Relaxed structures: Y3Au2Zn3

Films of Y3Au2Zn3 were cut with (010) or (110) faces. Each has the bulk's composition, and bare surfaces. Indices refer to the conventional cell of the ordered crystal (Cmcm). The in-plane lattice was held at the bulk's, and all atoms relaxed.

Y3Au2Zn3 (Cmcm), relaxed in PBEsol:
{"group": "Cmcm", "cell": {"a": 4.419, "b": 10.349, "c": 14.443}, "sites": [["Au", "8f", 0, 0.2991, 0.1038], ["Y", "4c", 0, 0.1339, 0.75], ["Y", "8f", 0, 0.4067, 0.6042], ["Zn", "4c", 0, 0.1499, 0.25], ["Zn", "8f", 0, 0.1082, 0.5389]]}

The (010) surface of Y3Au2Zn3 (Cmcm), 10.3 Å film, relaxed in r2SCAN:
32
Lattice="14.6883 0 0 0 4.4534 0 0 0 21.4189" pbc="T T F"
Y 8.712 2.227 6.635
Y 13.32 2.227 6.635
Zn 0.628 0 6.754
Zn 6.716 0 6.754
Y 3.672 0 6.938
Zn 11.016 0 7.027
Au 1.64 2.227 7.497
Au 5.704 2.227 7.497
Au 8.858 0 8.554
Au 13.174 0 8.554
Zn 3.672 2.227 9.223
Y 11.016 2.227 9.2
Zn 7.901 2.227 9.578
Zn 14.131 2.227 9.578
Y 1.594 0 9.832
Y 5.75 0 9.832
Y 8.938 0 11.587
Y 13.095 0 11.587
Zn 0.557 2.227 11.841
Zn 6.787 2.227 11.841
Y 3.672 2.227 12.219
Zn 11.016 2.227 12.196
Au 1.514 0 12.865
Au 5.83 0 12.865
Au 8.984 2.227 13.922
Au 13.048 2.227 13.922
Zn 3.672 0 14.392
Y 11.016 0 14.481
Zn 7.972 0 14.665
Zn 14.06 0 14.665
Y 1.368 2.227 14.784
Y 5.976 2.227 14.784

The (010) surface of Y3Au2Zn3 (Cmcm), 10.3 Å film, relaxed in PBEsol:
32
Lattice="14.4433 0 0 0 4.4194 0 0 0 21.4189" pbc="T T F"
Y 8.594 2.21 6.642
Y 13.071 2.21 6.642
Zn 0.601 0 6.751
Zn 6.621 0 6.751
Y 3.611 0 6.999
Zn 10.832 0 7.014
Au 1.59 2.21 7.541
Au 5.632 2.21 7.541
Au 8.708 0 8.563
Au 12.957 0 8.563
Zn 3.611 2.21 9.245
Y 10.832 2.21 9.213
Zn 7.751 2.21 9.57
Zn 13.914 2.21 9.57
Y 1.562 0 9.851
Y 5.66 0 9.851
Y 8.784 0 11.568
Y 12.881 0 11.568
Zn 0.529 2.21 11.849
Zn 6.692 2.21 11.849
Y 3.611 2.21 12.206
Zn 10.832 2.21 12.174
Au 1.487 0 12.856
Au 5.735 0 12.856
Au 8.812 2.21 13.878
Au 12.853 2.21 13.878
Zn 3.611 0 14.405
Y 10.832 0 14.42
Zn 7.822 0 14.668
Zn 13.843 0 14.668
Y 1.373 2.21 14.777
Y 5.849 2.21 14.777

The (110) surface of Y3Au2Zn3 (Cmcm), 8.1 Å film, relaxed in r2SCAN:
32
Lattice="14.6883 0 0 0 5.6644 0 0 0 20.3698" pbc="T T F"
Y 8.878 0.008 6.791
Y 13.155 0.008 6.791
Au 1.375 4.547 7.129
Au 5.97 4.547 7.129
Zn 8.011 2.836 7.417
Zn 14.021 2.836 7.417
Zn 3.672 3.471 7.602
Y 11.016 2.988 7.862
Zn 0.687 1.012 8.416
Zn 6.657 1.012 8.416
Y 3.672 0.699 8.74
Zn 11.016 0.243 8.809
Au 8.904 4.366 9.477
Au 13.128 4.366 9.477
Y 1.432 3.69 9.824
Y 5.913 3.69 9.824
Y 8.776 1.551 10.546
Y 13.257 1.551 10.546
Au 1.56 0.875 10.893
Au 5.784 0.875 10.893
Y 11.016 4.542 11.629
Zn 3.672 4.998 11.561
Zn 8.031 4.228 11.954
Zn 14.001 4.228 11.954
Y 3.672 2.253 12.508
Zn 11.016 1.769 12.768
Zn 0.667 2.404 12.953
Zn 6.677 2.404 12.953
Au 8.719 0.694 13.241
Au 13.314 0.694 13.241
Y 1.533 5.233 13.579
Y 5.811 5.233 13.579

The (110) surface of Y3Au2Zn3 (Cmcm), 8.1 Å film, relaxed in PBEsol:
32
Lattice="14.4433 0 0 0 5.6266 0 0 0 20.3698" pbc="T T F"
Y 8.767 5.625 6.771
Y 12.898 5.625 6.771
Au 1.334 4.503 7.126
Au 5.888 4.503 7.126
Zn 7.872 2.794 7.44
Zn 13.793 2.794 7.44
Zn 3.611 3.408 7.59
Y 10.832 2.964 7.91
Zn 0.6 0.918 8.488
Zn 6.622 0.918 8.488
Zn 10.832 0.244 8.821
Y 3.611 0.656 8.754
Au 8.709 4.4 9.446
Au 12.956 4.4 9.446
Y 1.456 3.591 9.792
Y 5.765 3.591 9.792
Y 8.678 1.615 10.577
Y 12.987 1.615 10.577
Au 1.487 0.805 10.923
Au 5.735 0.805 10.923
Zn 3.611 4.962 11.549
Y 10.832 4.549 11.616
Zn 7.822 4.288 11.882
Zn 13.843 4.288 11.882
Y 3.611 2.241 12.46
Zn 10.832 1.797 12.78
Zn 0.651 2.412 12.93
Zn 6.571 2.412 12.93
Au 8.556 0.703 13.244
Au 13.109 0.703 13.244
Y 1.546 5.208 13.598
Y 5.676 5.208 13.598
